Relaxed structures: FePtPdNi5

In FePtPdNi5, one Ni atom in 20 (next to 4 Fe and 8 Ni) was replaced by Al, Mn or Co. All runs used one cell of 32 atoms, in which the atoms and the lattice relaxed.

Al substituting for Ni (next to 4 Fe and 8 Ni) in FePtPdNi5 (P4/mmm), 1 in 20, spin-polarized, relaxed in PBEsol:
{"group": "I4/mmm", "cell": {"a": 7.38, "c": 13.84}, "sites": [["Al", "2b", 0, 0, 0.5], ["Fe", "8h", 0.2437, 0.2437, 0], ["Ni", "2a", 0, 0, 0], ["Ni", "4c", 0, 0.5, 0], ["Ni", "16n", 0, 0.2501, 0.1167], ["Ni", "16n", 0, 0.2516, 0.385], ["Pd", "4d", 0, 0.5, 0.25], ["Pd", "4e", 0, 0, 0.2515], ["Pt", "8f", 0.25, 0.25, 0.25]]}

Al substituting for Ni (next to 4 Fe and 8 Ni) in FePtPdNi5 (P4/mmm), 1 in 20, spin-polarized, relaxed in r2SCAN:
{"group": "I4/mmm", "cell": {"a": 7.435, "c": 13.915}, "sites": [["Al", "2b", 0, 0, 0.5], ["Fe", "8h", 0.2436, 0.2436, 0], ["Ni", "2a", 0, 0, 0], ["Ni", "4c", 0, 0.5, 0], ["Ni", "16n", 0, 0.2501, 0.117], ["Ni", "16n", 0, 0.251, 0.3851], ["Pd", "4d", 0, 0.5, 0.25], ["Pd", "4e", 0, 0, 0.2515], ["Pt", "8f", 0.25, 0.25, 0.25]]}

Mn substituting for Ni (next to 4 Fe and 8 Ni) in FePtPdNi5 (P4/mmm), 1 in 20, spin-polarized, relaxed in PBEsol:
{"group": "I4/mmm", "cell": {"a": 7.37, "c": 13.89}, "sites": [["Fe", "8h", 0.2432, 0.2432, 0], ["Mn", "2b", 0, 0, 0.5], ["Ni", "2a", 0, 0, 0], ["Ni", "4c", 0, 0.5, 0], ["Ni", "16n", 0, 0.25, 0.1169], ["Ni", "16n", 0, 0.2511, 0.3852], ["Pd", "4d", 0, 0.5, 0.25], ["Pd", "4e", 0, 0, 0.2517], ["Pt", "8f", 0.25, 0.25, 0.25]]}

Mn substituting for Ni (next to 4 Fe and 8 Ni) in FePtPdNi5 (P4/mmm), 1 in 20, spin-polarized, relaxed in r2SCAN:
{"group": "I4/mmm", "cell": {"a": 7.437, "c": 13.963}, "sites": [["Fe", "8h", 0.2428, 0.2428, 0], ["Mn", "2b", 0, 0, 0.5], ["Ni", "2a", 0, 0, 0], ["Ni", "4c", 0, 0.5, 0], ["Ni", "16n", 0, 0.2497, 0.1174], ["Ni", "16n", 0, 0.2523, 0.3845], ["Pd", "4d", 0, 0.5, 0.25], ["Pd", "4e", 0, 0, 0.2518], ["Pt", "8f", 0.25, 0.25, 0.25]]}

Co substituting for Ni (next to 4 Fe and 8 Ni) in FePtPdNi5 (P4/mmm), 1 in 20, spin-polarized, relaxed in PBEsol:
{"group": "I4/mmm", "cell": {"a": 7.331, "c": 13.956}, "sites": [["Co", "2b", 0, 0, 0.5], ["Fe", "8h", 0.2496, 0.2496, 0.5], ["Ni", "2a", 0, 0, 0], ["Ni", "4c", 0, 0.5, 0], ["Ni", "16n", 0, 0.2491, 0.384], ["Ni", "16n", 0, 0.2504, 0.1158], ["Pd", "4d", 0, 0.5, 0.25], ["Pd", "4e", 0, 0, 0.2493], ["Pt", "8f", 0.25, 0.25, 0.25]]}

Co substituting for Ni (next to 4 Fe and 8 Ni) in FePtPdNi5 (P4/mmm), 1 in 20, spin-polarized, relaxed in r2SCAN:
{"group": "I4/mmm", "cell": {"a": 7.403, "c": 13.986}, "sites": [["Co", "2b", 0, 0, 0.5], ["Fe", "8h", 0.2486, 0.2486, 0], ["Ni", "2a", 0, 0, 0], ["Ni", "4c", 0, 0.5, 0], ["Ni", "16n", 0, 0.2503, 0.1163], ["Ni", "16n", 0, 0.2503, 0.3845], ["Pd", "4d", 0, 0.5, 0.25], ["Pd", "4e", 0, 0, 0.2501], ["Pt", "8f", 0.25, 0.25, 0.25]]}
